Crystal record: CoCuHg4 (P6222)

The starting structure is that of Mg4NiCu (P6222), with Ni replaced by Co, and Mg replaced by Hg.

VASP relaxed the atoms and the lattice in PBE, with PBE PAW potentials (Co, Cu, Hg), a 520 eV cutoff, Gaussian smearing of 0.1 eV and 6×6×2 k-points along the computed cell's own vectors. The spins are collinear and spin–orbit coupling is left out, so no moment has an orbital part. An atom's moment is the part within a sphere round it, so the atoms' moments needn't add up to the cell's. In a test, such moments on V to Ni lay typically 0.2 to 0.4 μB from measured ordered moments. In a test, a search of spin orders like the one below ended with antiparallel spins for three in four known antiferromagnets, and with parallel ones for seven in eight ferromagnets.

Computing times, on virtual CPUs of a shared server
Method | k-points | Work | Runs | Total CPU time
PBE (VASP) | 6×6×2 | 1 cell of 18 atoms, relaxed | 3 | 3 h
A total includes any relaxation, mostly from another method's geometry, and further runs for band edges, spin states, other properties or references, whose cells and meshes can differ.

The PBE formation energy is against the pure elements, each relaxed by the same method, and has no fitted corrections. In a test on known compounds, such values lay typically 0.05 eV per atom from measured enthalpies, and over 0.18 in one case of ten.

The crystal is hexagonal, P6222 (No. 180), with a = 5.440 Å, c = 13.802 Å. These and the sites are of the conventional cell, and the computed one has 18 atoms.

Element | Site | Position | Spin moment in PBE (μB)
Co | 3b | 0, 0, 0.1667 | 1.15
Cu | 3d | 0, 1/2, 0.1667 | −0.02
Hg | 6i | 0.1590, 0.3180, 0 | −0.01
Hg | 6f | 1/2, 0, 0.1192 | −0.02

Net spin moment of the 18-atom cell: PBE gives 3.06 μB
Formation energy: PBE gives 0.234 eV/atom
Volume: PBE gives 19.65 Å³ per atom

In PBE the state given has parallel spins, and no gap or one of under 0.1 eV. Its spins started with sizes of 2.5 μB on Co. The crystal was first relaxed from a start with parallel spins, and one other pattern of signs was then tried at that geometry. The first state is the one given. The other had antiparallel spins that don't cancel, with a net moment of 0.72 μB for this cell, and lay 12 meV per atom of Co above it. An order that wasn't tried may lie lower. The relaxation kept the symmetry of the atoms and their starting spins. Any distortions of under 0.02 Å were then averaged out.

As the formation energy is positive, the crystal is unstable against its elements in this method.